Relaxed structures: CV2

The outermost plane of V on both faces of a (10-10) film of CV2 was replaced by Nb, Ta or W. The film has 12 atoms in its cell. They relaxed, at the in-plane lattice that an earlier step gave it.

A (10-10) film of CV2, about 10 Å thick, relaxed in PBEsol (GPAW):
12
Lattice="2.868 0 0 0 4.4874 0 0 0 22.1072" pbc="T T F"
V 0 1.36 6.774
C 1.434 0.116 7.194
V 0 3.502 8.075
V 1.434 1.216 9.039
C 0 0.033 9.813
V 1.434 3.355 10.594
V 0 1.132 11.514
C 1.434 4.454 12.295
V 0 3.271 13.068
V 1.434 0.986 14.032
C 0 4.371 14.913
V 1.434 3.128 15.333

A (10-10) film of CV2, about 10 Å thick, with Nb for the outermost V, spin-polarized, relaxed in PBEsol (GPAW):
12
Lattice="2.868 0 0 0 4.4874 0 0 0 21.5589" pbc="T T F"
Nb 0 1.358 6.303
C 1.434 4.486 6.893
V 0 3.477 7.825
V 1.434 1.202 8.751
C 0 0.033 9.538
V 1.434 3.352 10.322
V 0 1.136 11.237
C 1.434 4.454 12.021
V 0 3.285 12.808
V 1.434 1.011 13.734
C 0 0.001 14.666
Nb 1.434 3.129 15.256

A (10-10) film of CV2, about 10 Å thick, with Ta for the outermost V, spin-polarized, relaxed in PBEsol (GPAW):
12
Lattice="2.868 0 0 0 4.4874 0 0 0 21.5589" pbc="T T F"
Ta 0 1.365 6.285
C 1.434 0.013 6.899
V 0 3.48 7.815
V 1.434 1.205 8.754
C 0 0.034 9.539
V 1.434 3.353 10.32
V 0 1.134 11.239
C 1.434 4.454 12.02
V 0 3.283 12.805
V 1.434 1.007 13.743
C 0 4.474 14.66
Ta 1.434 3.122 15.274

A (10-10) film of CV2, about 10 Å thick, with W for the outermost V, relaxed in PBEsol (GPAW):
12
Lattice="2.868 0 0 0 4.4874 0 0 0 21.5589" pbc="T T F"
W 0 1.436 6.41
C 1.434 0.104 6.875
V 0 3.513 7.781
V 1.434 1.227 8.774
C 0 0.045 9.539
V 1.434 3.354 10.304
V 0 1.134 11.255
C 1.434 4.443 12.02
V 0 3.26 12.784
V 1.434 0.975 13.778
C 0 4.383 14.684
W 1.434 3.051 15.149
